Trigonal Pb3BeSnSe5 from first principles

Pb3BeSnSe5 was derived from Pb3CdSnSe5 (R3m; itself made from Pb4SnSe5 by substitution) by replacing Cd by Be.

PBEsol: plane-wave DFT (VASP), gave the structure
PET-OMAD-S: machine-learned potential, relaxed for itself
TASK: meta-GGA DFT (VASP), at the PBEsol geometry

Computing times, on virtual CPUs of a shared Intel Xeon server
Method | k-points | One run
PBEsol (VASP) | 9×9×9 | 3.9 min on 4 CPUs
TASK (VASP) | 9×9×9 | 5.7 min on 4 CPUs
HSE06 (VASP) | 5×5×5 | 71 min on 16 CPUs
PET-OMAD-S | n/a | under 1 s on 1 CPU
One run is the wall time to compute the 10-atom cell from scratch, at fixed geometry with those k-points, plus any analysis of its bands, orbitals and charges, which differs between methods.

A machine-learned potential finds that this structure, once disturbed, distorts and gains at least 82 meV per atom. TASK is a meta-GGA for band gaps, whose exchange depends strongly on the kinetic energy density, with LDA correlation. The density of states is a broadened average over interpolated bands, and can be 20% or more from the value at the Fermi level itself.

Property | Method and value
Formation energy (eV/atom) | PBEsol gives −0.390, PET-OMAD-S gives −0.400
Volume per atom (Å³) | PBEsol gives 25.08, PET-OMAD-S gives 24.84
Density of states at E_F (states/eV per atom) | PBEsol gives 0.10, TASK gives 0.03

It has no band gap in PBEsol, and the states at the Fermi level are mainly Se p and Pb p. r2SCAN in the program VASP has no result, as it relaxes the crystal to another structure.

At 0 K, PET-OMAD-S finds it unstable, with imaginary vibration at the zone centre (down to 116i cm⁻¹).

{"space_group": "R3m (No. 160, hexagonal axes)", "abc_angstrom": [4.077, 4.077, 52.258], "angles": [90, 90, 120], "sites": [["Se", "3a", 0, 0, 0.6944], ["Se", "3a", 0, 0, 0.5058], ["Se", "3a", 0, 0, 0.1001], ["Se", "3a", 0, 0, 0.2934], ["Se", "3a", 0, 0, 0.9134], ["Be", "3a", 0, 0, 0.5983], ["Sn", "3a", 0, 0, 0.9925], ["Pb", "3a", 0, 0, 0.206], ["Pb", "3a", 0, 0, 0.8007], ["Pb", "3a", 0, 0, 0.3955]]}